Relaxed structures: PtSn2

In PtSn2, a fraction x of the Sn atoms was replaced by In. Every composition used one cell of 12 atoms with 8 of these sites, and the atoms and the lattice relaxed.

PtSn2 (Fm-3m), relaxed in OFR2 (VASP):
{"group": "Fm-3m", "cell": {"a": 6.458}, "sites": [["Pt", "4a", 0, 0, 0], ["Sn", "8c", 0.25, 0.25, 0.25]]}

Pt4InSn7 (P-43m), relaxed in PBEsol (VASP):
{"group": "P-43m", "cell": {"a": 6.432}, "sites": [["In", "1b", 0.5, 0.5, 0.5], ["Pt", "4e", 0.2491, 0.2491, 0.7509], ["Sn", "1a", 0, 0, 0], ["Sn", "3c", 0, 0.5, 0.5], ["Sn", "3d", 0, 0, 0.5]]}

PtInSn (F-43m), relaxed in r2SCAN (VASP):
{"group": "F-43m", "cell": {"a": 6.436}, "sites": [["In", "4d", 0.25, 0.25, 0.75], ["Pt", "4a", 0, 0, 0], ["Sn", "4c", 0.25, 0.25, 0.25]]}

PtInSn (F-43m), relaxed in LDA (Quantum ESPRESSO):
{"group": "F-43m", "cell": {"a": 6.332}, "sites": [["In", "4d", 0.25, 0.25, 0.75], ["Pt", "4a", 0, 0, 0], ["Sn", "4c", 0.25, 0.25, 0.25]]}

PtInSn (F-43m), relaxed in OFR2 (VASP):
{"group": "F-43m", "cell": {"a": 6.4}, "sites": [["In", "4d", 0.25, 0.25, 0.75], ["Pt", "4a", 0, 0, 0], ["Sn", "4c", 0.25, 0.25, 0.25]]}

Pt4In7Sn (P-43m), relaxed in PBEsol (VASP):
{"group": "P-43m", "cell": {"a": 6.382}, "sites": [["In", "1b", 0.5, 0.5, 0.5], ["In", "3c", 0, 0.5, 0.5], ["In", "3d", 0, 0, 0.5], ["Pt", "4e", 0.2475, 0.2475, 0.2475], ["Sn", "1a", 0, 0, 0]]}

PtIn2 (Fm-3m), relaxed in LDA (Quantum ESPRESSO):
{"group": "Fm-3m", "cell": {"a": 6.281}, "sites": [["In", "8c", 0.25, 0.25, 0.25], ["Pt", "4a", 0, 0, 0]]}
